Monoclinic BaNb3O8 from first principles

This crystal was derived from CaV3O8 (C2/m) by replacing Ca by Ba, then replacing V by Nb.

The geometry is from r2SCAN (VASP, 520 eV cutoff) under symmetry constraints. Values from the machine-learned potential PET-OMat-S and BEEF-vdW (VASP) follow a separate relaxation.

Computing times, on virtual CPUs of a shared AMD EPYC server
Method | k-points | One run
r2SCAN (VASP) | 6×6×4 | not given
BEEF-vdW (VASP) | 6×6×4 | not given
PET-OMat-S | n/a | under 1 s on 1 CPU
PBEsol+DMFT (w2dynamics) | 8×8×4 | 25 min on 8 CPUs
One run is the wall time to compute the 12-atom cell from scratch, at fixed geometry with those k-points, plus any analysis of its bands, orbitals and charges, which differs between methods. DMFT's k-points and times are for primitive cells, which can have fewer atoms, and one run covers its bands and all the iterations of its loop.

BEEF-vdW is a GGA with nonlocal correlation for dispersion forces, fitted with surface chemistry in mind. The density of states is a broadened average over interpolated bands, and can be 20% or more from the value at the Fermi level itself.

The crystal is monoclinic (C2/m). Its primitive cell in extended XYZ format, in Å:
12
Lattice="2.2558 -4.9921 0.0531 5.477 0.1113 0.0531 -0.2439 0.154 7.6041" pbc="T T T"
O 1.521 -0.96 4.262
O 5.968 -3.767 3.448
O 2.112 -1.333 7.172
O 5.377 -3.394 0.539
O 3.13 -3.887 2.431
O 4.359 -0.84 5.279
O 2.634 -3.574 5.279
O 4.855 -1.153 2.431
Ba 0 0 0
Nb -0.122 0.077 3.802
Nb 2.667 -1.683 5.505
Nb 4.822 -3.044 2.205

At 0 K, PET-OMat-S finds a vibration that is very soft or unstable.

Property | Method and value
Formation energy (eV/atom) | r2SCAN gives −2.938, BEEF-vdW gives −2.778
Volume per atom (Å³) | r2SCAN gives 17.49, PET-OMat-S gives 18.53, BEEF-vdW gives 18.22
Bulk modulus (GPa) | PET-OMat-S gives 46
Density of states within 0.4 eV of E_F (states/eV per atom) | r2SCAN gives 0.42, BEEF-vdW gives 0.46

It has no band gap in r2SCAN, and the states at the Fermi level are mainly Nb d. The hybrid HSE06 in the program VASP has no result, as it failed a test of convergence. Dynamical mean-field theory (PBEsol+DMFT in w2dynamics; U = 3.1 eV and J = 0.48 eV on Nb d; a static U of 8 eV on O p) describes the paramagnet at 600 K. Such results depend on U and J, and some true Mott insulators stay metals. The paramagnet is a metal whose quasiparticles are damped, so its mass enhancement is rough. It has a mass enhancement of 1.7 and no large unscreened d moment.